Relaxed structures: Ni3In

A uniaxial stress strained Ni3In along [110]. Positive strain is tensile. The atoms and the rest of the lattice relaxed, so that the only stress is the imposed one.

Ni3In (Pm-3m), spin-polarized, relaxed in LDA (VASP):
{"group": "Pm-3m", "cell": {"a": 3.645}, "sites": [["In", "1a", 0, 0, 0], ["Ni", "3c", 0, 0.5, 0.5]]}

Ni3In (Pm-3m), -1% uniaxial strain along [110], spin-polarized, relaxed in r2SCAN (our DFT code):
{"group": "Cmmm", "cell": {"a": 5.179, "b": 5.226, "c": 3.724}, "sites": [["In", "2a", 0, 0, 0], ["Ni", "2b", 0, 0.5, 0], ["Ni", "4f", 0.25, 0.25, 0.5]]}

Ni3In (Pm-3m), -1% uniaxial strain along [110], spin-polarized, relaxed in PBEsol (our DFT code):
{"group": "Cmmm", "cell": {"a": 5.156, "b": 5.205, "c": 3.709}, "sites": [["In", "2a", 0, 0, 0], ["Ni", "2b", 0, 0.5, 0], ["Ni", "4f", 0.25, 0.25, 0.5]]}

Ni3In (Pm-3m), -1% uniaxial strain along [110], spin-polarized, relaxed in r2SCAN+rVV10 (our DFT code):
{"group": "Cmmm", "cell": {"a": 5.158, "b": 5.205, "c": 3.71}, "sites": [["In", "2a", 0, 0, 0], ["Ni", "2b", 0, 0.5, 0], ["Ni", "4f", 0.25, 0.25, 0.5]]}

Ni3In (Pm-3m), +1% uniaxial strain along [110], spin-polarized, relaxed in r2SCAN (our DFT code):
{"group": "Cmmm", "cell": {"a": 5.235, "b": 5.283, "c": 3.673}, "sites": [["In", "2a", 0, 0, 0], ["Ni", "2b", 0, 0.5, 0], ["Ni", "4f", 0.25, 0.25, 0.5]]}

Ni3In (Pm-3m), +1% uniaxial strain along [110], spin-polarized, relaxed in PBEsol (our DFT code):
{"group": "Cmmm", "cell": {"a": 5.212, "b": 5.261, "c": 3.658}, "sites": [["In", "2a", 0, 0, 0], ["Ni", "2b", 0, 0.5, 0], ["Ni", "4f", 0.25, 0.25, 0.5]]}

Ni3In (Pm-3m), +1% uniaxial strain along [110], spin-polarized, relaxed in r2SCAN+rVV10 (our DFT code):
{"group": "Cmmm", "cell": {"a": 5.215, "b": 5.262, "c": 3.659}, "sites": [["In", "2a", 0, 0, 0], ["Ni", "2b", 0, 0.5, 0], ["Ni", "4f", 0.25, 0.25, 0.5]]}

Ni3In (Pm-3m), +2% uniaxial strain along [110], spin-polarized, relaxed in r2SCAN (our DFT code):
{"group": "Cmmm", "cell": {"a": 5.238, "b": 5.335, "c": 3.649}, "sites": [["In", "2a", 0, 0, 0], ["Ni", "2b", 0, 0.5, 0], ["Ni", "4f", 0.25, 0.25, 0.5]]}

Ni3In (Pm-3m), +2% uniaxial strain along [110], spin-polarized, relaxed in PBEsol (our DFT code):
{"group": "Cmmm", "cell": {"a": 5.216, "b": 5.313, "c": 3.631}, "sites": [["In", "2a", 0, 0, 0], ["Ni", "2b", 0, 0.5, 0], ["Ni", "4f", 0.25, 0.25, 0.5]]}

Ni3In (Pm-3m), +2% uniaxial strain along [110], spin-polarized, relaxed in LDA (VASP):
{"group": "Cmmm", "cell": {"a": 5.165, "b": 5.258, "c": 3.588}, "sites": [["In", "2a", 0, 0, 0], ["Ni", "2b", 0, 0.5, 0], ["Ni", "4f", 0.25, 0.25, 0.5]]}

Ni3In (Pm-3m), +2% uniaxial strain along [110], spin-polarized, relaxed in r2SCAN+rVV10 (our DFT code):
{"group": "Cmmm", "cell": {"a": 5.219, "b": 5.314, "c": 3.634}, "sites": [["In", "2a", 0, 0, 0], ["Ni", "2b", 0, 0.5, 0], ["Ni", "4f", 0.25, 0.25, 0.5]]}

Ni3In (Pm-3m), +2% uniaxial strain along [110], other dimensions held, spin-polarized, relaxed in r2SCAN (our DFT code):
{"group": "Cmmm", "cell": {"a": 5.231, "b": 5.335, "c": 3.699}, "sites": [["In", "2a", 0, 0, 0], ["Ni", "2b", 0, 0.5, 0], ["Ni", "4f", 0.25, 0.25, 0.5]]}

Ni3In (Pm-3m), +2% uniaxial strain along [110], other dimensions held, spin-polarized, relaxed in PBEsol (our DFT code):
{"group": "Cmmm", "cell": {"a": 5.209, "b": 5.313, "c": 3.683}, "sites": [["In", "2a", 0, 0, 0], ["Ni", "2b", 0, 0.5, 0], ["Ni", "4f", 0.25, 0.25, 0.5]]}

Ni3In (Pm-3m), +2% uniaxial strain along [110], other dimensions held, spin-polarized, relaxed in r2SCAN+rVV10 (our DFT code):
{"group": "Cmmm", "cell": {"a": 5.21, "b": 5.314, "c": 3.684}, "sites": [["In", "2a", 0, 0, 0], ["Ni", "2b", 0, 0.5, 0], ["Ni", "4f", 0.25, 0.25, 0.5]]}
